Relaxed structures: BeBrCl

A uniaxial stress strained BeBrCl along [001]. Positive strain is tensile. Indices refer to the conventional cell of the ordered crystal (Ima2). The atoms and the rest of the lattice relaxed, so that the only stress is the imposed one.

BeBrCl (Ima2), -2% uniaxial strain along [001], relaxed in r2SCAN+D3(BJ) (VASP):
{"group": "Ima2", "cell": {"a": 5.366, "b": 5.471, "c": 9.832}, "sites": [["Be", "4a", 0, 0, 0.2538], ["Br", "4b", 0.25, 0.2287, 0.1323], ["Cl", "4b", 0.25, 0.6943, 0.8639]]}

BeBrCl (Ima2), -2% uniaxial strain along [001], relaxed in PBE+D3(BJ) (VASP):
{"group": "Ima2", "cell": {"a": 5.345, "b": 5.484, "c": 9.918}, "sites": [["Be", "4a", 0, 0, 0.2537], ["Br", "4b", 0.25, 0.2285, 0.1329], ["Cl", "4b", 0.25, 0.6942, 0.8634]]}

BeBrCl (Ima2), -1% uniaxial strain along [001], relaxed in r2SCAN+D3(BJ) (VASP):
{"group": "Ima2", "cell": {"a": 5.362, "b": 5.438, "c": 9.933}, "sites": [["Be", "4a", 0, 0, 0.2538], ["Br", "4b", 0.25, 0.2295, 0.133], ["Cl", "4b", 0.25, 0.6948, 0.8632]]}

BeBrCl (Ima2), -1% uniaxial strain along [001], relaxed in PBE+D3(BJ) (VASP):
{"group": "Ima2", "cell": {"a": 5.341, "b": 5.456, "c": 10.019}, "sites": [["Be", "4a", 0, 0, 0.2537], ["Br", "4b", 0.25, 0.2292, 0.1337], ["Cl", "4b", 0.25, 0.6946, 0.8627]]}

BeBrCl (Ima2), +1% uniaxial strain along [001], relaxed in r2SCAN+D3(BJ) (VASP):
{"group": "Ima2", "cell": {"a": 5.355, "b": 5.381, "c": 10.133}, "sites": [["Be", "4a", 0, 0, 0.2537], ["Br", "4b", 0.25, 0.2308, 0.1344], ["Cl", "4b", 0.25, 0.6957, 0.8618]]}

BeBrCl (Ima2), +1% uniaxial strain along [001], relaxed in PBE+D3(BJ) (VASP):
{"group": "Ima2", "cell": {"a": 5.334, "b": 5.403, "c": 10.221}, "sites": [["Be", "4a", 0, 0, 0.2536], ["Br", "4b", 0.25, 0.2304, 0.1351], ["Cl", "4b", 0.25, 0.6954, 0.8612]]}

BeBrCl (Ima2), +2% uniaxial strain along [001], relaxed in r2SCAN+D3(BJ) (VASP):
{"group": "Ima2", "cell": {"a": 5.352, "b": 5.356, "c": 10.234}, "sites": [["Be", "4a", 0, 0, 0.2537], ["Br", "4b", 0.25, 0.2314, 0.1352], ["Cl", "4b", 0.25, 0.696, 0.8611]]}

BeBrCl (Ima2), +2% uniaxial strain along [001], relaxed in PBE+D3(BJ) (VASP):
{"group": "Ima2", "cell": {"a": 5.331, "b": 5.38, "c": 10.323}, "sites": [["Be", "4a", 0, 0, 0.2536], ["Br", "4b", 0.25, 0.2309, 0.1359], ["Cl", "4b", 0.25, 0.6957, 0.8605]]}

BeBrCl (Ima2), +2% uniaxial strain along [001], other dimensions held, relaxed in r2SCAN+D3(BJ) (VASP):
{"group": "Ima2", "cell": {"a": 5.358, "b": 5.408, "c": 10.234}, "sites": [["Be", "4a", 0, 0, 0.2536], ["Br", "4b", 0.25, 0.2298, 0.1354], ["Cl", "4b", 0.25, 0.6943, 0.8609]]}

BeBrCl (Ima2), +2% uniaxial strain along [001], other dimensions held, relaxed in PBE+D3(BJ) (VASP):
{"group": "Ima2", "cell": {"a": 5.337, "b": 5.428, "c": 10.323}, "sites": [["Be", "4a", 0, 0, 0.2535], ["Br", "4b", 0.25, 0.2295, 0.1361], ["Cl", "4b", 0.25, 0.6941, 0.8603]]}
